Relaxed structures: Pb6STe5

In Pb6STe5, every Pb atom was replaced by Ge, Cd or Sn. Each began in the structure of Pb6STe5, and the atoms and the lattice relaxed within its symmetry.

Pb6STe5 (P-3m1), relaxed in r2SCAN+rVV10+SOC (our DFT code):
{"group": "P-3m1", "cell": {"a": 4.516, "c": 22.087}, "sites": [["Pb", "2c", 0, 0, 0.2583], ["Pb", "2d", "1/3", "2/3", 0.4308], ["Pb", "2d", "1/3", "2/3", 0.9139], ["S", "1b", 0, 0, 0.5], ["Te", "1a", 0, 0, 0], ["Te", "2d", "1/3", "2/3", 0.1721], ["Te", "2d", "1/3", "2/3", 0.6557]]}

Pb6STe5 (P-3m1), relaxed in LDA (CP2K):
{"group": "P-3m1", "cell": {"a": 4.43, "c": 21.655}, "sites": [["Pb", "2c", 0, 0, 0.2583], ["Pb", "2d", "1/3", "2/3", 0.431], ["Pb", "2d", "1/3", "2/3", 0.9139], ["S", "1b", 0, 0, 0.5], ["Te", "1a", 0, 0, 0], ["Te", "2d", "1/3", "2/3", 0.172], ["Te", "2d", "1/3", "2/3", 0.6557]]}

Ge6STe5 (P-3m1), unstable to distortion according to a learned potential, relaxed in PBEsol (our DFT code):
{"group": "P-3m1", "cell": {"a": 4.114, "c": 20.101}, "sites": [["Ge", "2c", 0, 0, 0.2592], ["Ge", "2d", "1/3", "2/3", 0.4321], ["Ge", "2d", "1/3", "2/3", 0.9137], ["S", "1b", 0, 0, 0.5], ["Te", "1a", 0, 0, 0], ["Te", "2d", "1/3", "2/3", 0.1724], ["Te", "2d", "1/3", "2/3", 0.6546]]}

Ge6STe5 (P-3m1), unstable to distortion according to a learned potential, relaxed in r2SCAN+rVV10+SOC (our DFT code):
{"group": "P-3m1", "cell": {"a": 4.14, "c": 20.229}, "sites": [["Ge", "2c", 0, 0, 0.2587], ["Ge", "2d", "1/3", "2/3", 0.4311], ["Ge", "2d", "1/3", "2/3", 0.9138], ["S", "1b", 0, 0, 0.5], ["Te", "1a", 0, 0, 0], ["Te", "2d", "1/3", "2/3", 0.1721], ["Te", "2d", "1/3", "2/3", 0.6552]]}

Cd6STe5 (P-3m1), unstable to distortion according to a learned potential, relaxed in PBEsol (our DFT code):
{"group": "P-3m1", "cell": {"a": 4.152, "c": 20.658}, "sites": [["Cd", "2c", 0, 0, 0.2589], ["Cd", "2d", "1/3", "2/3", 0.4307], ["Cd", "2d", "1/3", "2/3", 0.9138], ["S", "1b", 0, 0, 0.5], ["Te", "1a", 0, 0, 0], ["Te", "2d", "1/3", "2/3", 0.172], ["Te", "2d", "1/3", "2/3", 0.6562]]}

Cd6STe5 (P-3m1), unstable to distortion according to a learned potential, relaxed in r2SCAN+rVV10+SOC (our DFT code):
{"group": "P-3m1", "cell": {"a": 4.194, "c": 20.702}, "sites": [["Cd", "2c", 0, 0, 0.2588], ["Cd", "2d", "1/3", "2/3", 0.4303], ["Cd", "2d", "1/3", "2/3", 0.9137], ["S", "1b", 0, 0, 0.5], ["Te", "1a", 0, 0, 0], ["Te", "2d", "1/3", "2/3", 0.172], ["Te", "2d", "1/3", "2/3", 0.6561]]}

Sn6STe5 (P-3m1), relaxed in PBEsol (our DFT code):
{"group": "P-3m1", "cell": {"a": 4.386, "c": 21.37}, "sites": [["S", "1b", 0, 0, 0.5], ["Sn", "2c", 0, 0, 0.2591], ["Sn", "2d", "1/3", "2/3", 0.4323], ["Sn", "2d", "1/3", "2/3", 0.9137], ["Te", "1a", 0, 0, 0], ["Te", "2d", "1/3", "2/3", 0.1726], ["Te", "2d", "1/3", "2/3", 0.6545]]}

Sn6STe5 (P-3m1), relaxed in r2SCAN+rVV10+SOC (our DFT code):
{"group": "P-3m1", "cell": {"a": 4.415, "c": 21.507}, "sites": [["S", "1b", 0, 0, 0.5], ["Sn", "2c", 0, 0, 0.2588], ["Sn", "2d", "1/3", "2/3", 0.4316], ["Sn", "2d", "1/3", "2/3", 0.9137], ["Te", "1a", 0, 0, 0], ["Te", "2d", "1/3", "2/3", 0.1724], ["Te", "2d", "1/3", "2/3", 0.6549]]}

Sn6STe5 (P-3m1), held on the lattice of Pb6STe5, relaxed in r2SCAN (our DFT code):
{"group": "P-3m1", "cell": {"a": 4.554, "c": 22.302}, "sites": [["S", "1b", 0, 0, 0.5], ["Sn", "2c", 0, 0, 0.258], ["Sn", "2d", "1/3", "2/3", 0.4303], ["Sn", "2d", "1/3", "2/3", 0.914], ["Te", "1a", 0, 0, 0], ["Te", "2d", "1/3", "2/3", 0.1718], ["Te", "2d", "1/3", "2/3", 0.6561]]}

Sn6STe5 (P-3m1), held on the lattice of Pb6STe5, relaxed in PBEsol (our DFT code):
{"group": "P-3m1", "cell": {"a": 4.49, "c": 22.008}, "sites": [["S", "1b", 0, 0, 0.5], ["Sn", "2c", 0, 0, 0.2585], ["Sn", "2d", "1/3", "2/3", 0.4313], ["Sn", "2d", "1/3", "2/3", 0.9139], ["Te", "1a", 0, 0, 0], ["Te", "2d", "1/3", "2/3", 0.1721], ["Te", "2d", "1/3", "2/3", 0.6555]]}

Sn6STe5 (P-3m1), held on the lattice of Pb6STe5, relaxed in r2SCAN+rVV10+SOC (our DFT code):
{"group": "P-3m1", "cell": {"a": 4.513, "c": 22.137}, "sites": [["S", "1b", 0, 0, 0.5], ["Sn", "2c", 0, 0, 0.2583], ["Sn", "2d", "1/3", "2/3", 0.4308], ["Sn", "2d", "1/3", "2/3", 0.9139], ["Te", "1a", 0, 0, 0], ["Te", "2d", "1/3", "2/3", 0.172], ["Te", "2d", "1/3", "2/3", 0.6557]]}
